Relaxed structures: AlSb

Films of AlSb with (10-10) faces were cut to different thicknesses. Each has the bulk's composition, and bare surfaces. The in-plane lattice was held at the bulk's, and all atoms relaxed.

The (10-10) surface of AlSb (P63mc), 3.8 Å film, relaxed in PBEsol (VASP):
4
Lattice="4.349 0 0 0 7.1594 0 0 0 14.2554" pbc="T T F"
Sb 2.174 4.625 6.131
Al 0 3.429 7.014
Al 2.174 7.009 7.242
Sb 0 1.045 8.124

The (10-10) surface of AlSb (P63mc), 7.5 Å film, relaxed in PBEsol (VASP):
8
Lattice="4.349 0 0 0 7.1594 0 0 0 18.0217" pbc="T T F"
Sb 2.174 4.415 6.203
Al 2.174 6.82 7.174
Al 0 3.813 7.664
Sb 0 1.059 7.764
Sb 0 4.639 10.257
Al 0 0.233 10.357
Al 2.174 3.24 10.848
Sb 2.174 0.836 11.819

The (10-10) surface of AlSb (P63mc), 15.1 Å film, relaxed in PBEsol (VASP):
16
Lattice="4.349 0 0 0 7.1594 0 0 0 25.5544" pbc="T T F"
Sb 2.174 4.351 6.208
Al 2.174 6.753 7.163
Sb 0 1.005 7.749
Al 0 3.757 7.67
Sb 0 4.529 10.238
Al 0 0.052 10.284
Sb 2.174 0.963 11.536
Al 2.174 3.645 11.503
Sb 2.174 4.543 14.018
Al 2.174 0.066 14.052
Sb 0 0.949 15.316
Al 0 3.632 15.271
Sb 0 4.585 17.805
Al 0 0.177 17.884
Al 2.174 3.173 18.392
Sb 2.174 0.771 19.347
